Relaxed structures: SrCuBi

In SrCuBi, every Cu atom was replaced by Li, Ag or Au. Each began in the structure of SrCuBi, and the atoms and the lattice relaxed within its symmetry.

SrCuBi (P63/mmc), relaxed in LDA (GPAW):
{"group": "P6_3/mmc", "cell": {"a": 4.535, "c": 8.647}, "sites": [["Bi", "2d", "1/3", "2/3", 0.75], ["Cu", "2c", "1/3", "2/3", 0.25], ["Sr", "2a", 0, 0, 0]]}

SrCuBi (P63/mmc), relaxed in SCAN (GPAW):
{"group": "P6_3/mmc", "cell": {"a": 4.587, "c": 8.975}, "sites": [["Bi", "2d", "1/3", "2/3", 0.75], ["Cu", "2c", "1/3", "2/3", 0.25], ["Sr", "2a", 0, 0, 0]]}

SrCuBi (P63/mmc), relaxed in optB88-vdW (SIESTA):
{"group": "P6_3/mmc", "cell": {"a": 4.703, "c": 8.754}, "sites": [["Bi", "2d", "1/3", "2/3", 0.75], ["Cu", "2c", "1/3", "2/3", 0.25], ["Sr", "2a", 0, 0, 0]]}

SrLiBi (P63/mmc), unstable to distortion according to a learned potential, relaxed in r2SCAN (our DFT code):
{"group": "P6_3/mmc", "cell": {"a": 4.886, "c": 8.6}, "sites": [["Bi", "2d", "1/3", "2/3", 0.75], ["Li", "2c", "1/3", "2/3", 0.25], ["Sr", "2a", 0, 0, 0]]}

SrLiBi (P63/mmc), unstable to distortion according to a learned potential, relaxed in SCAN (GPAW):
{"group": "P6_3/mmc", "cell": {"a": 4.881, "c": 8.55}, "sites": [["Bi", "2d", "1/3", "2/3", 0.75], ["Li", "2c", "1/3", "2/3", 0.25], ["Sr", "2a", 0, 0, 0]]}

SrLiBi (P63/mmc), unstable to distortion according to a learned potential, relaxed in B1WC (VASP):
{"group": "P6_3/mmc", "cell": {"a": 4.855, "c": 8.395}, "sites": [["Bi", "2d", "1/3", "2/3", 0.75], ["Li", "2c", "1/3", "2/3", 0.25], ["Sr", "2a", 0, 0, 0]]}

SrLiBi (P63/mmc), unstable to distortion according to a learned potential, relaxed in optB88-vdW (SIESTA):
{"group": "P6_3/mmc", "cell": {"a": 4.905, "c": 8.486}, "sites": [["Bi", "2d", "1/3", "2/3", 0.75], ["Li", "2c", "1/3", "2/3", 0.25], ["Sr", "2a", 0, 0, 0]]}

SrAgBi (P63/mmc), unstable to distortion according to a learned potential, relaxed in r2SCAN (our DFT code):
{"group": "P6_3/mmc", "cell": {"a": 4.902, "c": 8.719}, "sites": [["Ag", "2c", "1/3", "2/3", 0.25], ["Bi", "2d", "1/3", "2/3", 0.75], ["Sr", "2a", 0, 0, 0]]}

SrAgBi (P63/mmc), unstable to distortion according to a learned potential, relaxed in PBEsol (VASP):
{"group": "P6_3/mmc", "cell": {"a": 4.856, "c": 8.522}, "sites": [["Ag", "2c", "1/3", "2/3", 0.25], ["Bi", "2d", "1/3", "2/3", 0.75], ["Sr", "2a", 0, 0, 0]]}

SrAgBi (P63/mmc), unstable to distortion according to a learned potential, relaxed in LDA (GPAW):
{"group": "P6_3/mmc", "cell": {"a": 4.791, "c": 8.395}, "sites": [["Ag", "2c", "1/3", "2/3", 0.25], ["Bi", "2d", "1/3", "2/3", 0.75], ["Sr", "2a", 0, 0, 0]]}

SrAgBi (P63/mmc), unstable to distortion according to a learned potential, relaxed in SCAN (GPAW):
{"group": "P6_3/mmc", "cell": {"a": 4.854, "c": 8.727}, "sites": [["Ag", "2c", "1/3", "2/3", 0.25], ["Bi", "2d", "1/3", "2/3", 0.75], ["Sr", "2a", 0, 0, 0]]}

SrAgBi (P63/mmc), unstable to distortion according to a learned potential, relaxed in optB88-vdW (SIESTA):
{"group": "P6_3/mmc", "cell": {"a": 4.955, "c": 8.566}, "sites": [["Ag", "2c", "1/3", "2/3", 0.25], ["Bi", "2d", "1/3", "2/3", 0.75], ["Sr", "2a", 0, 0, 0]]}

SrAuBi (P63/mmc), relaxed in optB88-vdW (SIESTA):
{"group": "P6_3/mmc", "cell": {"a": 4.932, "c": 8.642}, "sites": [["Au", "2c", "1/3", "2/3", 0.25], ["Bi", "2d", "1/3", "2/3", 0.75], ["Sr", "2a", 0, 0, 0]]}
